Crystal record: Al3AsSeS2 (Cm)

Al3AsSeS2 was built from Tl3AsSe3 (R3m) by replacing 66.7% of the Se by S in an ordered pattern, then replacing Tl by Al.

How was it computed?
VASP relaxed the cell in r2SCAN+rVV10, with PBE PAW potentials (Al, S, As, Se), a 450 eV cutoff, Gaussian smearing of 0.1 eV.

Computing times, on virtual CPUs of a shared Intel Xeon server
Method | k-points | One run
r2SCAN+rVV10 (VASP) | 7×7×7 | 6.4 min on 1 CPU
r2SCAN (VASP) | 7×7×7 | 5.5 min on 1 CPU
HSE06 (VASP) | 4×4×4 | 2.6 min on 12 CPUs
One run is the wall time to compute the 7-atom cell from scratch, at fixed geometry with those k-points, plus any analysis of its bands, orbitals and charges, which differs between methods.

An atom moved by 1.5 Å as the cell relaxed, so its bonds may not be those that it was built with. The cell's proportions changed by 29% as it relaxed. A machine-learned potential finds that this structure, once disturbed, distorts and gains at least 197 meV per atom. The formation energy's elemental references include the S8 molecule. The density of states is a broadened average over interpolated bands, and can be 20% or more from the value at the Fermi level itself.

Where are the atoms?
data_Al3AsSeS2
_symmetry_space_group_name_H-M 'Cm'
_symmetry_Int_Tables_number 8
_cell_length_a 6.398
_cell_length_b 10.37
_cell_length_c 5.362
_cell_angle_alpha 90
_cell_angle_beta 125.42
_cell_angle_gamma 90
loop_
_atom_site_label
_atom_site_fract_x
_atom_site_fract_y
_atom_site_fract_z
As1 0.9803 0 0.5661
S1 0.3067 0.1731 0.2698
Se1 0.6876 0 0.9894
Al1 0.0979 0.2393 0.758
Al2 0.5228 0 0.3

What does the calculation predict?
Formation energy (eV/atom): r2SCAN+rVV10 gives −0.425
Volume per atom (Å³): r2SCAN+rVV10 gives 20.71
Density of states at E_F (states/eV per atom): r2SCAN+rVV10 gives 0.38

It has no band gap in r2SCAN+rVV10. LDA in the program VASP has no result, as its relaxation didn't settle in 14 steps.

What is known of its stability?
At 0 K, local-orbital optB88-vdW in the program CP2K finds it unstable, with imaginary vibration at the zone centre (down to 264i cm⁻¹).